Relaxed structures: Sn4PSe3

Films of Sn4PSe3 with (100) faces were cut to different thicknesses. Each has the bulk's composition, and bare surfaces. The in-plane lattice was held at the bulk's, and all atoms relaxed.

Sn4PSe3 (I4/mmm), relaxed in PBEsol:
{"group": "I4/mmm", "cell": {"a": 5.816, "c": 11.767}, "sites": [["P", "2a", 0, 0, 0], ["Se", "2b", 0, 0, 0.5], ["Se", "4d", 0, 0.5, 0.25], ["Sn", "4c", 0, 0.5, 0], ["Sn", "4e", 0, 0, 0.2347]]}

The (100) surface of Sn4PSe3 (I4/mmm), 5.8 Å film, relaxed in r2SCAN:
16
Lattice="5.8724 0 0 0 11.901 0 0 0 15.9078" pbc="T T F"
Se 2.936 0 6.427
Se 0 3.024 6.599
Sn 2.936 3.154 6.583
P 2.936 5.95 6.602
Sn 2.936 8.747 6.583
Se 0 8.877 6.599
Sn 0 0 6.661
Sn 0 5.95 6.817
Sn 2.936 0 9.091
Sn 2.936 5.95 9.247
P 0 0 9.306
Sn 0 2.797 9.325
Se 2.936 2.927 9.309
Se 2.936 8.974 9.309
Sn 0 9.104 9.325
Se 0 5.95 9.48

The (100) surface of Sn4PSe3 (I4/mmm), 5.8 Å film, relaxed in PBEsol:
16
Lattice="5.8155 0 0 0 11.7671 0 0 0 15.9078" pbc="T T F"
Se 2.908 0 6.455
Se 0 2.963 6.534
P 2.908 5.884 6.514
Se 0 8.804 6.534
Sn 2.908 3.101 6.646
Sn 2.908 8.666 6.646
Sn 0 0 6.764
Sn 0 5.884 6.762
Sn 2.908 0 9.146
Sn 2.908 5.884 9.144
Sn 0 2.783 9.262
Sn 0 8.984 9.262
P 0 0 9.394
Se 2.908 2.92 9.374
Se 2.908 8.847 9.374
Se 0 5.884 9.453

The (100) surface of Sn4PSe3 (I4/mmm), 8.7 Å film, relaxed in r2SCAN:
24
Lattice="5.8724 0 0 0 11.901 0 0 0 18.8156" pbc="T T F"
Sn 2.936 3.089 6.515
Sn 2.936 8.812 6.515
Se 2.936 0 6.555
Se 0 3.015 6.573
Sn 0 5.95 6.587
Se 0 8.886 6.573
Sn 0 0 6.673
P 2.936 5.95 6.941
P 0 0 9.408
Sn 2.936 0 9.408
Sn 0 2.793 9.408
Se 2.936 2.974 9.408
Se 0 5.95 9.408
Sn 2.936 5.95 9.408
Se 2.936 8.927 9.408
Sn 0 9.108 9.408
P 2.936 5.95 11.875
Sn 0 0 12.143
Se 0 3.015 12.242
Sn 0 5.95 12.229
Se 0 8.886 12.242
Se 2.936 0 12.261
Sn 2.936 3.089 12.3
Sn 2.936 8.812 12.3

The (100) surface of Sn4PSe3 (I4/mmm), 8.7 Å film, relaxed in PBEsol:
24
Lattice="5.8155 0 0 0 11.7671 0 0 0 18.8156" pbc="T T F"
Se 2.908 0 6.544
Se 0 2.968 6.532
Sn 2.908 3.08 6.547
Sn 2.908 8.687 6.547
Se 0 8.799 6.532
Sn 0 5.884 6.611
Sn 0 0 6.705
P 2.908 5.884 6.812
P 0 0 9.408
Sn 2.908 0 9.408
Sn 0 2.792 9.408
Se 2.908 2.958 9.408
Se 0 5.884 9.408
Sn 2.908 5.884 9.408
Se 2.908 8.809 9.408
Sn 0 8.975 9.408
P 2.908 5.884 12.003
Sn 0 0 12.111
Sn 0 5.884 12.205
Se 2.908 0 12.271
Se 0 2.968 12.284
Sn 2.908 3.08 12.269
Sn 2.908 8.687 12.269
Se 0 8.799 12.284

The (100) surface of Sn4PSe3 (I4/mmm), 11.6 Å film, relaxed in r2SCAN:
32
Lattice="5.8724 0 0 0 11.901 0 0 0 21.7235" pbc="T T F"
Sn 2.936 3.211 6.436
Sn 2.936 8.69 6.436
Se 2.936 0 6.542
Se 0 2.99 6.547
Se 0 8.911 6.547
Sn 0 0 6.633
Sn 0 5.95 6.646
P 2.936 5.95 6.73
Sn 2.936 0 9.216
P 0 0 9.334
Sn 0 2.794 9.29
Se 2.936 2.982 9.257
Sn 2.936 5.95 9.335
Se 2.936 8.919 9.257
Sn 0 9.107 9.29
Se 0 5.95 9.389
Se 2.936 0 12.335
Sn 0 0 12.388
Sn 2.936 3.156 12.434
P 2.936 5.95 12.389
Sn 2.936 8.744 12.434
Se 0 2.969 12.466
Sn 0 5.95 12.508
Se 0 8.932 12.466
P 0 0 14.993
Sn 2.936 0 15.078
Sn 2.936 5.95 15.09
Se 2.936 2.961 15.177
Se 0 5.95 15.181
Se 2.936 8.94 15.177
Sn 0 2.74 15.287
Sn 0 9.161 15.287

The (100) surface of Sn4PSe3 (I4/mmm), 11.6 Å film, relaxed in PBEsol:
32
Lattice="5.8155 0 0 0 11.7671 0 0 0 21.7235" pbc="T T F"
Se 0 2.952 6.543
Sn 2.908 3.136 6.523
Sn 2.908 8.631 6.523
Se 0 8.815 6.543
Se 2.908 0 6.556
Sn 0 0 6.72
Sn 0 5.884 6.671
P 2.908 5.884 6.702
Sn 2.908 0 9.264
Sn 0 2.777 9.317
Se 2.908 2.946 9.334
Sn 2.908 5.884 9.328
Se 2.908 8.821 9.334
Sn 0 8.99 9.317
P 0 0 9.404
Se 0 5.884 9.418
Se 2.908 0 12.306
P 2.908 5.884 12.32
Sn 0 0 12.396
Se 0 2.938 12.389
Sn 2.908 3.106 12.407
Sn 2.908 8.661 12.407
Se 0 8.829 12.389
Sn 0 5.884 12.459
P 0 0 15.021
Sn 2.908 5.884 15.004
Sn 2.908 0 15.052
Sn 0 2.747 15.2
Se 2.908 2.932 15.181
Se 0 5.884 15.167
Se 2.908 8.835 15.181
Sn 0 9.02 15.2

The (100) surface of Sn4PSe3 (I4/mmm), 14.5 Å film, relaxed in r2SCAN:
40
Lattice="5.8724 0 0 0 11.901 0 0 0 24.6313" pbc="T T F"
Se 2.936 0 6.491
Se 0 3.011 6.519
Sn 2.936 3.197 6.462
Sn 2.936 8.704 6.462
Se 0 8.89 6.519
Sn 0 0 6.637
Sn 0 5.95 6.625
P 2.936 5.95 6.909
Sn 2.936 0 9.224
P 0 0 9.334
Sn 0 2.77 9.296
Se 2.936 2.984 9.306
Se 2.936 8.917 9.306
Sn 0 9.131 9.296
Se 0 5.95 9.404
Sn 2.936 5.95 9.46
Sn 0 0 12.316
Se 2.936 0 12.316
Se 0 3.01 12.316
Sn 2.936 3.046 12.316
Sn 0 5.95 12.316
P 2.936 5.95 12.316
Se 0 8.891 12.316
Sn 2.936 8.855 12.316
Se 0 5.95 15.227
Sn 2.936 5.95 15.172
P 0 0 15.297
Sn 0 2.77 15.335
Se 2.936 2.984 15.326
Se 2.936 8.917 15.326
Sn 0 9.131 15.335
Sn 2.936 0 15.407
P 2.936 5.95 17.722
Sn 0 0 17.995
Sn 0 5.95 18.007
Se 2.936 0 18.14
Se 0 3.011 18.113
Se 0 8.89 18.113
Sn 2.936 3.197 18.169
Sn 2.936 8.704 18.169

The (100) surface of Sn4PSe3 (I4/mmm), 14.5 Å film, relaxed in PBEsol:
40
Lattice="5.8155 0 0 0 11.7671 0 0 0 24.6313" pbc="T T F"
Se 2.908 0 6.511
Se 0 2.966 6.455
Sn 2.908 3.127 6.538
Sn 2.908 8.64 6.538
Se 0 8.802 6.455
Sn 0 5.884 6.645
Sn 0 0 6.715
P 2.908 5.884 6.664
Sn 2.908 0 9.295
Sn 0 2.774 9.31
Sn 0 8.993 9.31
P 0 0 9.391
Se 2.908 2.948 9.352
Se 0 5.884 9.406
Sn 2.908 5.884 9.354
Se 2.908 8.819 9.352
Sn 0 0 12.316
Se 2.908 0 12.316
Se 0 2.957 12.316
Sn 2.908 3.091 12.316
Sn 0 5.884 12.316
P 2.908 5.884 12.316
Sn 2.908 8.676 12.316
Se 0 8.81 12.316
P 0 0 15.24
Se 0 5.884 15.225
Sn 2.908 0 15.337
Sn 0 2.774 15.322
Se 2.908 2.948 15.279
Sn 2.908 5.884 15.278
Se 2.908 8.819 15.279
Sn 0 8.993 15.322
Sn 0 0 17.916
Sn 0 5.884 17.986
P 2.908 5.884 17.967
Se 2.908 0 18.12
Sn 2.908 3.127 18.093
Sn 2.908 8.64 18.093
Se 0 2.966 18.177
Se 0 8.802 18.177
